Orthorhombic TiNbNi2Cu from first principles

TiNbNi2Cu was modelled from Ti2Co2Cu (P4/mbm) by replacing 50% of the Ti by Nb in an ordered pattern, then rearranging the Nb and Ti atoms into a pattern of space group Ama2, then replacing Co by Ni.

Method
We optimised the atoms and lattice with plane-wave r2SCAN in our DFT code, keeping the symmetry. For comparison we relaxed it with the hybrid HSE06 (our DFT code).

Computing times, on virtual CPUs of a shared AMD EPYC server
Method | k-points | One run
r2SCAN (our DFT code) | 6×5×5 | 2.4 min on 2 CPUs
r2SCAN+rVV10 (our DFT code) | 6×5×5 | 2.4 min on 2 CPUs
HISS (our DFT code) | 6×5×5 | 2 min on 16 CPUs
HSE06 (our DFT code) | 6×5×5 | 1.9 min on 16 CPUs
One run is the wall time to compute the 20-atom cell from scratch, at fixed geometry with those k-points, plus any analysis of its bands, orbitals and charges, which differs between methods.

A machine-learned potential finds that this structure, once disturbed, distorts and gains at least 12 meV per atom. The properties listed below are for a state with no moment on Ni. HSE06 tends to make a metal's bands too wide and its moments too large, so a GGA is often nearer to measurement. The density of states is a broadened average over interpolated bands, and can be 20% or more from the value at the Fermi level itself.

Structure
The crystal is orthorhombic (Ama2). Its primitive cell in POSCAR format:
TiNbNi2Cu
1.0
0 0 6.155
6.6626 0.0006 0
0.0006 6.6626 0
Nb Ti Ni Cu
4 4 8 4
Direct
0 0.1793 0.6657
0.5 0.1611 0.6839
0 0.3192 0.1859
0.5 0.6813 0.8238
0 0.8333 0.3194
0.5 0.8148 0.3379
0.5 0.3339 0.173
0 0.6684 0.8385
0.25 0.3715 0.8761
0.75 0.3715 0.8761
0.25 0.628 0.1326
0.75 0.628 0.1326
0.2774 0.1238 0.3722
0.7226 0.1238 0.3722
0.2226 0.8676 0.6284
0.7774 0.8676 0.6284
0.2478 0.9986 0.003
0.7522 0.9986 0.003
0.2522 0.4984 0.5032
0.7478 0.4984 0.5032

Properties
Formation energy (eV/atom): r2SCAN gives −0.180, HSE06 gives −0.140
Volume per atom (Å³): r2SCAN gives 13.66, HSE06 gives 13.65
Density of states within 0.4 eV of E_F (states/eV per atom): r2SCAN gives 0.80, HSE06 gives 0.54

It has no band gap in r2SCAN. It has none in HISS or HSE06 either. GAM in the program VASP disagrees on the formation energy, giving −0.013 eV/atom.

Stability
At 0 K, the machine-learned potential MACE-MPA-0 finds it unstable, with imaginary vibration at the zone centre (down to 63i cm⁻¹).